ScCr3ZnO8 (P63mc)

The starting structure is that of ScMo3ZnO8 (P63mc), with Mo replaced by Cr.

Method
VASP relaxed the atoms and the lattice in PBE+U, with PBE PAW potentials (O, Sc_sv, Cr_pv, Zn), a 520 eV cutoff, Gaussian smearing of 0.05 eV, U = 3.7 eV on Cr d and 5×5×3 k-points along the computed cell's own vectors. r2SCAN was run once at that geometry, with no U, from the same starting spins. Its potential for Cr has the 3p shell in the core. The spins are collinear and spin–orbit coupling is left out, so no moment has an orbital part. An atom's moment is the part within a sphere round it, so the atoms' moments needn't add up to the cell's. In a test, such moments on V to Ni lay typically 0.2 to 0.4 μB from measured ordered moments. In a test, a search of spin orders like the one below ended with antiparallel spins for three in four known antiferromagnets, and with parallel ones for seven in eight ferromagnets.

Computing times, on virtual CPUs of a shared server
Method | k-points | Work | Runs | Total CPU time
PBE+U (VASP) | 5×5×3 | 1 cell of 26 atoms, relaxed | 6 | 8.2 h
r2SCAN (VASP) | 5×5×3 | 1 cell of 26 atoms, fixed geometry | 1 | 75 min
A total includes any relaxation, mostly from another method's geometry, and further runs for band edges, spin states, other properties or references, whose cells and meshes can differ.

In a metal, r2SCAN tends to overstate moments. The PBE+U formation energy is against the pure elements, each relaxed by the same method but with no U on Cr. It includes the fitted corrections of Wang et al. (2021) that the Materials Project uses: −0.687 eV for each O and −1.999 eV for each Cr. In a test on known compounds, such values lay typically 0.05 eV per atom from measured enthalpies, and over 0.18 in one case of ten. It doesn't show whether the crystal is stable against other compounds.

Structure
The crystal is hexagonal, P63mc (No. 186), with a = 5.925 Å, c = 9.590 Å. These and the sites are of the conventional cell, and the computed one has 26 atoms.

Element | Site | Position | Spin moment in PBE+U (μB) | Spin moment in r2SCAN (μB)
O | 6c | 0.3259, 0.1630, 0.1491 | −0.20 | −0.15
O | 6c | 0.0349, 0.5175, 0.3691 | −0.07 | −0.04
O | 2a | 0, 0, 0.3528 | −0.05 | 0.00
O | 2b | 1/3, 2/3, 0.1387 | −0.02 | 0.01
Sc | 2b | 2/3, 1/3, 0.0250 | 0.03 | 0.04
Cr | 6c | 0.1630, 0.3260, 0.2473 | 2.60 | 2.47
Zn | 2b | 2/3, 1/3, 0.4304 | 0.00 | 0.01

Results
Net spin moment of the 26-atom cell: PBE+U gives 14.00 μB, r2SCAN gives 14.00 μB
Formation energy: PBE+U gives −2.429 eV/atom
Volume: PBE+U gives 11.21 Å³ per atom

In PBE+U the state given has parallel spins, and no gap or one of under 0.1 eV. Its spins started with sizes of 4 μB on Cr. The crystal was first relaxed from a start with parallel spins, and two other patterns of signs were then tried at that geometry. The first state is the one given. The nearest other had antiparallel spins that cancel, and lay 5 meV per atom of Cr above it. So small a difference leaves the true order open. The relaxation kept the symmetry of the atoms and their starting spins. Any distortions of under 0.02 Å were then averaged out.